Computed properties of Mn5SbTe2 (I4/mmm)

Mn5SbTe2 was built from Ni5AsTe2 (I4/mmm) by replacing As by Sb, then replacing Ni by Mn.

Method
The geometry is from rVV10 (420 eV cutoff) under symmetry constraints. Single-point runs followed with the hybrid HSE06. Values from r2SCAN+rVV10 follow a separate relaxation.

Computing times, on virtual CPUs of a shared AMD EPYC server
Method | k-points | One run
rVV10 | 9×9×9 | 2.1 min on 1 CPU
r2SCAN+rVV10 | 9×9×9 | 1.7 min on 2 CPUs
HSE06 | 7×7×7 | 2.1 min on 16 CPUs
One run is the wall time to compute the 8-atom cell from scratch, at fixed geometry with those k-points, plus any analysis of its bands, orbitals and charges, which differs between methods.

The formation energy's elemental references include antiferromagnetic fcc Mn. HSE06 tends to make a metal's bands too wide and its moments too large, so a GGA is often nearer to measurement. The density of states is a broadened average over interpolated bands, and can be 20% or more from the value at the Fermi level itself. Bulk Mn5SbTe2 was computed with parallel spins. At its relaxed geometry under rVV10, the lower of two antiparallel starts ends within 15 meV per magnetic atom, so the true order is left open. The geometry comes from the rVV10 functional, which tends to make lattice constants too large, by up to about 3%.

Structure
{"space_group": "I4/mmm (No. 139)", "abc_angstrom": [3.805, 3.805, 20.911], "angles": [90, 90, 90], "sites": [["Mn", "2a", 0, 0, 0], ["Mn", "8g", 0, 0.5, 0.0914], ["Sb", "2b", 0, 0, 0.5], ["Te", "4e", 0, 0, 0.1785]]}

Properties
Property | rVV10 | HSE06 | r2SCAN+rVV10
Formation energy (eV/atom) | 0.060 | n/a | n/a
Spin moment per atom (μB) | 1.30 | 2.39 | 2.51
Volume per atom (Å³) | 18.92 | n/a | n/a
Bulk modulus (GPa) | 56 | n/a | n/a
Density of states at E_F (states/eV per atom) | 0.48 | 0.45 | 0.68

It has no band gap in rVV10, and the states at the Fermi level are mainly Mn d. It has none in HSE06 either. PBEsol+DMFT in the program w2dynamics has no result, as its moments came out too far above those with which the cell was relaxed.

Stability
At 0 K, rVV10 finds no imaginary vibration at the zone centre. In rVV10 it is unstable against its elements.